Relaxed structures: MoWN2

Hydrostatic pressure was applied to MoWN2. The atoms and the lattice relaxed at each pressure.

MoWN2 (P-6m2), relaxed in r2SCAN (VASP):
{"group": "P-6m2", "cell": {"a": 2.861, "c": 17.255}, "sites": [["Mo", "1a", 0, 0, 0], ["Mo", "2g", 0, 0, 0.1651], ["N", "2h", "1/3", "2/3", 0.0825], ["N", "2h", "1/3", "2/3", 0.2518], ["N", "2h", "1/3", "2/3", 0.4157], ["W", "1b", 0, 0, 0.5], ["W", "2g", 0, 0, 0.3321]]}

MoWN2 (P-6m2), relaxed in PBEsol (VASP):
{"group": "P-6m2", "cell": {"a": 2.845, "c": 17.139}, "sites": [["Mo", "1a", 0, 0, 0], ["Mo", "2g", 0, 0, 0.165], ["N", "2h", "1/3", "2/3", 0.0824], ["N", "2h", "1/3", "2/3", 0.2508], ["N", "2h", "1/3", "2/3", 0.4156], ["W", "1b", 0, 0, 0.5], ["W", "2g", 0, 0, 0.3319]]}

MoWN2 (P-6m2), at 5 GPa, relaxed in r2SCAN (VASP):
{"group": "P-6m2", "cell": {"a": 2.847, "c": 17.198}, "sites": [["Mo", "1a", 0, 0, 0], ["Mo", "2g", 0, 0, 0.1651], ["N", "2h", "1/3", "2/3", 0.0824], ["N", "2h", "1/3", "2/3", 0.2515], ["N", "2h", "1/3", "2/3", 0.4157], ["W", "1b", 0, 0, 0.5], ["W", "2g", 0, 0, 0.3321]]}

MoWN2 (P-6m2), at 5 GPa, relaxed in PBEsol (VASP):
{"group": "P-6m2", "cell": {"a": 2.832, "c": 17.084}, "sites": [["Mo", "1a", 0, 0, 0], ["Mo", "2g", 0, 0, 0.165], ["N", "2h", "1/3", "2/3", 0.0824], ["N", "2h", "1/3", "2/3", 0.2506], ["N", "2h", "1/3", "2/3", 0.4155], ["W", "1b", 0, 0, 0.5], ["W", "2g", 0, 0, 0.3318]]}

MoWN2 (P-6m2), at 10 GPa, relaxed in r2SCAN (VASP):
{"group": "P-6m2", "cell": {"a": 2.834, "c": 17.145}, "sites": [["Mo", "1a", 0, 0, 0], ["Mo", "2g", 0, 0, 0.1651], ["N", "2h", "1/3", "2/3", 0.0824], ["N", "2h", "1/3", "2/3", 0.2512], ["N", "2h", "1/3", "2/3", 0.4156], ["W", "1b", 0, 0, 0.5], ["W", "2g", 0, 0, 0.332]]}

MoWN2 (P-6m2), at 10 GPa, relaxed in PBEsol (VASP):
{"group": "P-6m2", "cell": {"a": 2.82, "c": 17.032}, "sites": [["Mo", "1a", 0, 0, 0], ["Mo", "2g", 0, 0, 0.1649], ["N", "2h", "1/3", "2/3", 0.0823], ["N", "2h", "1/3", "2/3", 0.2503], ["N", "2h", "1/3", "2/3", 0.4155], ["W", "1b", 0, 0, 0.5], ["W", "2g", 0, 0, 0.3318]]}

MoWN2 (P-6m2), at 20 GPa, relaxed in r2SCAN (VASP):
{"group": "P-6m2", "cell": {"a": 2.81, "c": 17.049}, "sites": [["Mo", "1a", 0, 0, 0], ["Mo", "2g", 0, 0, 0.1651], ["N", "2h", "1/3", "2/3", 0.0824], ["N", "2h", "1/3", "2/3", 0.2507], ["N", "2h", "1/3", "2/3", 0.4156], ["W", "1b", 0, 0, 0.5], ["W", "2g", 0, 0, 0.332]]}

MoWN2 (P-6m2), at 20 GPa, relaxed in PBEsol (VASP):
{"group": "P-6m2", "cell": {"a": 2.797, "c": 16.936}, "sites": [["Mo", "1a", 0, 0, 0], ["Mo", "2g", 0, 0, 0.1649], ["N", "2h", "1/3", "2/3", 0.0823], ["N", "2h", "1/3", "2/3", 0.25], ["N", "2h", "1/3", "2/3", 0.4155], ["W", "1b", 0, 0, 0.5], ["W", "2g", 0, 0, 0.3317]]}
